Orthorhombic ScV3N4 from first principles

ScV3N4 was derived from ScTi3N4 (Cmmm) by replacing Ti by V.

Method
The geometry is from PBEsol (420 eV cutoff) under symmetry constraints. Values from the hybrid HSE06, the machine-learned potential PET-OMat-S and r2SCAN follow a separate relaxation.

Computing times, on virtual CPUs of a shared AMD EPYC server
Method | k-points | One run
PBEsol | 8×8×13 | 32 s on 1 CPU
r2SCAN | 8×8×13 | 51 s on 1 CPU
HSE06 | 7×7×11 | 40 s on 4 CPUs
PET-OMat-S | n/a | under 1 s on 1 CPU
PBEsol+DMFT (w2dynamics) | 14×8×8 | not given
One run is the wall time to compute the 8-atom cell from scratch, at fixed geometry with those k-points, plus any analysis of its bands, orbitals and charges, which differs between methods. DMFT's k-points and times are for primitive cells, which can have fewer atoms, and one run covers its bands and all the iterations of its loop.

A machine-learned potential finds that this structure, once disturbed, distorts and gains at least 10 meV per atom. HSE06 tends to make a metal's bands too wide and its moments too large, so a GGA is often nearer to measurement. The density of states is a broadened average over interpolated bands, and can be 20% or more from the value at the Fermi level itself.

Structure
Orthorhombic, Cmmm (No. 65), with a = 5.889 Å, b = 8.309 Å, c = 2.937 Å
N 4h (0.262, 0, 1/2), 4i (0, 0.256, 0)
Sc 2a (0, 0, 0)
V 2b (0, 1/2, 0), 4f (1/4, 1/4, 1/2)

Properties
Property | PBEsol | HSE06 | PET-OMat-S | r2SCAN
Formation energy (eV/atom) | −1.381 | −1.257 | −1.236 | −1.394
Volume per atom (Å³) | 8.98 | 8.98 | 9.36 | 9.17
Bulk modulus (GPa) | 306 | n/a | 274 | n/a
Density of states at E_F (states/eV per atom) | 0.63 | 0.41 | n/a | 0.64
Shear modulus (GPa) | 186 | n/a | 157 | n/a
Debye temperature from elasticity (K) | 896 | n/a | 829 | n/a
Highest phonon at Γ (cm⁻¹) | 679 | n/a | 661 | n/a

It has no band gap in PBEsol, and the states at the Fermi level are mainly V d. It has none in HSE06 either. Dynamical mean-field theory (PBEsol+DMFT in w2dynamics; U = 5.8 eV and J = 0.64 eV on V d; a static U of 6 eV on N p) describes the paramagnet at 600 K. Such results depend on U and J, and some true Mott insulators stay metals. The paramagnet is a Fermi liquid. It has a mass enhancement of 1.7 and no large unscreened d moment.

Stability
At 0 K, PBEsol finds it unstable, with imaginary vibration at the zone centre (down to 132i cm⁻¹).